Monoclinic Sr2MgI6 from first principles

The starting structure is a calculated one from the Alexandria database (agm005742893).

We optimised the atoms and lattice with plane-wave r2SCAN+rVV10 in our DFT code, keeping the symmetry. We then ran the hybrid HSE06 (our DFT code) and PBEsol+SOC (VASP) on the result. For comparison we relaxed it with rVV10 (our DFT code).

Computing times, on virtual CPUs of a shared AMD EPYC server
Method | k-points | One run
r2SCAN+rVV10 (our DFT code) | 8×8×3 | 1.7 min on 2 CPUs
r2SCAN+rVV10 (VASP) | 8×8×3 | not given
rVV10 (our DFT code) | 8×8×3 | 69 s on 2 CPUs
PBEsol+SOC (VASP) | 8×8×3 | not given
r2SCAN (our DFT code) | 8×8×3 | 74 s on 2 CPUs
DSH (VASP) | 4×4×2 | not given
HSE06 (our DFT code) | 8×8×3 | 70 s on 12 CPUs
One run is the wall time to compute the 9-atom cell from scratch, at fixed geometry with those k-points, plus any analysis of its bands, orbitals and charges, which differs between methods. One run of DSH (VASP) leaves out the run for its permittivity.

The formation energy's elemental references include the I2 molecule.

Property | Method and value
Band gap (eV) | r2SCAN+rVV10 gives 3.79, HSE06 gives 4.18, rVV10 gives 2.85, PBEsol+SOC gives 2.84
Formation energy (eV/atom) | r2SCAN+rVV10 gives −1.940, rVV10 gives −1.815
Volume per atom (Å³) | r2SCAN+rVV10 gives 41.93, rVV10 gives 41.80
Bulk modulus (GPa) | rVV10 gives 15
Harmonic-mean electron mass (m_e) | r2SCAN+rVV10 gives 0.398, HSE06 gives 0.382, rVV10 gives 0.334
Harmonic-mean hole mass (m_e) | r2SCAN+rVV10 gives 0.80, HSE06 gives 0.77, rVV10 gives 0.66
Shear modulus (GPa) | rVV10 gives 6

In r2SCAN+rVV10 the gap is direct; the valence edge is mainly I p. The hybrid DSH in the program VASP disagrees on the band gap, giving 5.31 eV. Local-orbital optB88-vdW in the program SIESTA has no result, as its relaxation didn't settle in 14 steps.

At 0 K, r2SCAN+rVV10 finds no imaginary vibration at the zone centre.

Monoclinic, C2/m (No. 12), with a = 16.026 Å, b = 4.514 Å, c = 10.676 Å, β = 102.2°
Mg 2a (0, 0, 0)
Sr 4i (0.6715, 0, 0.3195)
I 4i (0.0221, 0, 0.2782), 4i (0.3207, 0, 0.3704), 4i (0.6273, 0, 0.0080)

Sr has 6 I at 3.25 to 3.29 Å; Mg has 6 I at 2.92 to 3.03 Å.